Crystal record: Sn5S2SeTe2 (R-3m)

Sn5S2SeTe2 was built from Ge5S2SeTe2 (R-3m; itself made from GeTe by substitution) by replacing Ge by Sn.

The geometry is from r2SCAN (VASP, 500 eV cutoff) under symmetry constraints. Values from PBEsol (VASP) and the machine-learned potential PET-MAD-S 1.6 follow a separate relaxation.

Computing times, on virtual CPUs of a shared AMD EPYC server
Method | k-points | One run
r2SCAN (VASP) | 9×9×9 | 3.8 min on 16 CPUs
PBEsol (VASP) | 9×9×9 | 4 min on 8 CPUs
HSE06 (VASP) | 5×5×5 | 2 h on 16 CPUs
PET-MAD-S 1.6 | n/a | under 1 s on 1 CPU
One run is the wall time to compute the 10-atom cell from scratch, at fixed geometry with those k-points, plus any analysis of its bands, orbitals and charges, which differs between methods.

The formation energy's elemental references include the S8 molecule.

data_Sn5S2SeTe2
_symmetry_space_group_name_H-M 'R-3m'
_symmetry_Int_Tables_number 166
_cell_length_a 4.303
_cell_length_b 4.303
_cell_length_c 52.359
_cell_angle_alpha 90
_cell_angle_beta 90
_cell_angle_gamma 120
loop_
_atom_site_label
_atom_site_fract_x
_atom_site_fract_y
_atom_site_fract_z
S1 0 0 0.1969
Sn1 0 0 0.3007
Sn2 0 0 0.1066
Sn3 0 0 0.5
Se1 0 0 0
Te1 0 0 0.403

At 0 K, PET-MAD-S 1.6 finds it unstable, with imaginary vibration at the zone centre (down to 65i cm⁻¹).

Formation energy (eV/atom): r2SCAN gives −0.328, PBEsol gives −0.375, PET-MAD-S 1.6 gives −0.347
Volume per atom (Å³): r2SCAN gives 27.98, PBEsol gives 26.96, PET-MAD-S 1.6 gives 28.22
Bulk modulus (GPa): PET-MAD-S 1.6 gives 45

It has no band gap in r2SCAN.